Relaxed structures: Th2N2Se

A uniaxial stress strained Th2N2Se along [1-100]. Positive strain is tensile. The atoms and the rest of the lattice relaxed, so that the only stress is the imposed one.

Th2N2Se (P-3m1), relaxed in PBEsol+SOC (our DFT code):
{"group": "P-3m1", "cell": {"a": 3.998, "c": 7.108}, "sites": [["N", "2d", "1/3", "2/3", 0.6268], ["Se", "1a", 0, 0, 0], ["Th", "2d", "1/3", "2/3", 0.2954]]}

Th2N2Se (P-3m1), relaxed in LAK (VASP):
{"group": "P-3m1", "cell": {"a": 4.079, "c": 7.283}, "sites": [["N", "2d", "1/3", "2/3", 0.6245], ["Se", "1a", 0, 0, 0], ["Th", "2d", "1/3", "2/3", 0.2984]]}

Th2N2Se (P-3m1), -2% uniaxial strain along [1-100], relaxed in r2SCAN (our DFT code):
{"group": "C2/m", "cell": {"a": 6.858, "b": 4.075, "c": 7.226, "beta": 90.17}, "sites": [["N", "4i", 0.169, 0.5, 0.6257], ["Se", "2a", 0, 0, 0], ["Th", "4i", 0.167, 0.5, 0.2965]]}

Th2N2Se (P-3m1), -2% uniaxial strain along [1-100], relaxed in PBEsol (VASP):
{"group": "C2/m", "cell": {"a": 6.799, "b": 4.043, "c": 7.136, "beta": 90.25}, "sites": [["N", "4i", 0.1693, 0.5, 0.6266], ["Se", "2a", 0, 0, 0], ["Th", "4i", 0.1671, 0.5, 0.2951]]}

Th2N2Se (P-3m1), -2% uniaxial strain along [1-100], relaxed in PBEsol+SOC (our DFT code):
{"group": "C2/m", "cell": {"a": 6.787, "b": 4.036, "c": 7.139, "beta": 90.25}, "sites": [["N", "4i", 0.1693, 0.5, 0.6264], ["Se", "2a", 0, 0, 0], ["Th", "4i", 0.1671, 0.5, 0.2953]]}

Th2N2Se (P-3m1), -2% uniaxial strain along [1-100], relaxed in LAK (VASP):
{"group": "C2/m", "cell": {"a": 6.923, "b": 4.111, "c": 7.318, "beta": 90.09}, "sites": [["N", "4i", 0.1685, 0.5, 0.6246], ["Se", "2a", 0, 0, 0], ["Th", "4i", 0.1669, 0.5, 0.2981]]}

Th2N2Se (P-3m1), -1% uniaxial strain along [1-100], relaxed in r2SCAN (our DFT code):
{"group": "C2/m", "cell": {"a": 6.928, "b": 4.057, "c": 7.21, "beta": 90.08}, "sites": [["N", "4i", 0.1677, 0.5, 0.6258], ["Se", "2a", 0, 0, 0], ["Th", "4i", 0.1668, 0.5, 0.2966]]}

Th2N2Se (P-3m1), -1% uniaxial strain along [1-100], relaxed in PBEsol (VASP):
{"group": "C2/m", "cell": {"a": 6.868, "b": 4.024, "c": 7.12, "beta": 90.12}, "sites": [["N", "4i", 0.1679, 0.5, 0.6268], ["Se", "2a", 0, 0, 0], ["Th", "4i", 0.1669, 0.5, 0.2951]]}

Th2N2Se (P-3m1), -1% uniaxial strain along [1-100], relaxed in PBEsol+SOC (our DFT code):
{"group": "C2/m", "cell": {"a": 6.856, "b": 4.017, "c": 7.123, "beta": 90.12}, "sites": [["N", "4i", 0.1679, 0.5, 0.6266], ["Se", "2a", 0, 0, 0], ["Th", "4i", 0.1669, 0.5, 0.2953]]}

Th2N2Se (P-3m1), -1% uniaxial strain along [1-100], relaxed in LAK (VASP):
{"group": "C2/m", "cell": {"a": 6.994, "b": 4.094, "c": 7.301, "beta": 90.04}, "sites": [["N", "4i", 0.1675, 0.5, 0.6246], ["Se", "2a", 0, 0, 0], ["Th", "4i", 0.1667, 0.5, 0.2982]]}

Th2N2Se (P-3m1), +1% uniaxial strain along [1-100], relaxed in r2SCAN (our DFT code):
{"group": "C2/m", "cell": {"a": 7.068, "b": 4.024, "c": 7.178, "beta": 90.06}, "sites": [["N", "4i", 0.1657, 0.5, 0.3741], ["Se", "2a", 0, 0, 0], ["Th", "4i", 0.1665, 0.5, 0.7033]]}

Th2N2Se (P-3m1), +1% uniaxial strain along [1-100], relaxed in PBEsol (VASP):
{"group": "C2/m", "cell": {"a": 7.007, "b": 3.988, "c": 7.089, "beta": 90.11}, "sites": [["N", "4i", 0.1656, 0.5, 0.3729], ["Se", "2a", 0, 0, 0], ["Th", "4i", 0.1665, 0.5, 0.7048]]}

Th2N2Se (P-3m1), +1% uniaxial strain along [1-100], relaxed in PBEsol+SOC (our DFT code):
{"group": "C2/m", "cell": {"a": 6.995, "b": 3.981, "c": 7.092, "beta": 90.11}, "sites": [["N", "4i", 0.1656, 0.5, 0.3731], ["Se", "2a", 0, 0, 0], ["Th", "4i", 0.1665, 0.5, 0.7046]]}

Th2N2Se (P-3m1), +1% uniaxial strain along [1-100], relaxed in LAK (VASP):
{"group": "C2/m", "cell": {"a": 7.135, "b": 4.064, "c": 7.266, "beta": 90.02}, "sites": [["N", "4i", 0.166, 0.5, 0.3756], ["Se", "2a", 0, 0, 0], ["Th", "4i", 0.1666, 0.5, 0.7015]]}

Th2N2Se (P-3m1), +2% uniaxial strain along [1-100], relaxed in r2SCAN (our DFT code):
{"group": "C2/m", "cell": {"a": 7.138, "b": 4.009, "c": 7.162, "beta": 90.11}, "sites": [["N", "4i", 0.1649, 0.5, 0.3741], ["Se", "2a", 0, 0, 0], ["Th", "4i", 0.1664, 0.5, 0.7031]]}

Th2N2Se (P-3m1), +2% uniaxial strain along [1-100], relaxed in PBEsol (VASP):
{"group": "C2/m", "cell": {"a": 7.077, "b": 3.972, "c": 7.074, "beta": 90.2}, "sites": [["N", "4i", 0.1646, 0.5, 0.3728], ["Se", "2a", 0, 0, 0], ["Th", "4i", 0.1664, 0.5, 0.7048]]}

Th2N2Se (P-3m1), +2% uniaxial strain along [1-100], relaxed in PBEsol+SOC (our DFT code):
{"group": "C2/m", "cell": {"a": 7.064, "b": 3.964, "c": 7.077, "beta": 90.2}, "sites": [["N", "4i", 0.1646, 0.5, 0.373], ["Se", "2a", 0, 0, 0], ["Th", "4i", 0.1663, 0.5, 0.7045]]}

Th2N2Se (P-3m1), +2% uniaxial strain along [1-100], relaxed in LAK (VASP):
{"group": "C2/m", "cell": {"a": 7.206, "b": 4.05, "c": 7.249, "beta": 90.03}, "sites": [["N", "4i", 0.1654, 0.5, 0.3757], ["Se", "2a", 0, 0, 0], ["Th", "4i", 0.1666, 0.5, 0.7013]]}

Th2N2Se (P-3m1), +2% uniaxial strain along [1-100], other dimensions held, relaxed in r2SCAN (our DFT code):
{"group": "C2/m", "cell": {"a": 7.138, "b": 4.04, "c": 7.194, "beta": 90.0}, "sites": [["N", "4i", 0.1656, 0.5, 0.3747], ["Se", "2a", 0, 0, 0], ["Th", "4i", 0.1664, 0.5, 0.7023]]}

Th2N2Se (P-3m1), +2% uniaxial strain along [1-100], other dimensions held, relaxed in PBEsol (VASP):
{"group": "C2/m", "cell": {"a": 7.077, "b": 4.006, "c": 7.104, "beta": 90.0}, "sites": [["N", "4i", 0.1654, 0.5, 0.3734], ["Se", "2a", 0, 0, 0], ["Th", "4i", 0.1662, 0.5, 0.704]]}

Th2N2Se (P-3m1), +2% uniaxial strain along [1-100], other dimensions held, relaxed in PBEsol+SOC (our DFT code):
{"group": "C2/m", "cell": {"a": 7.064, "b": 3.998, "c": 7.108, "beta": 90.0}, "sites": [["N", "4i", 0.1654, 0.5, 0.3735], ["Se", "2a", 0, 0, 0], ["Th", "4i", 0.1662, 0.5, 0.7037]]}

Th2N2Se (P-3m1), +2% uniaxial strain along [1-100], other dimensions held, relaxed in LAK (VASP):
{"group": "C2/m", "cell": {"a": 7.206, "b": 4.079, "c": 7.283, "beta": 90.0}, "sites": [["N", "4i", 0.1658, 0.5, 0.3765], ["Se", "2a", 0, 0, 0], ["Th", "4i", 0.1666, 0.5, 0.7005]]}
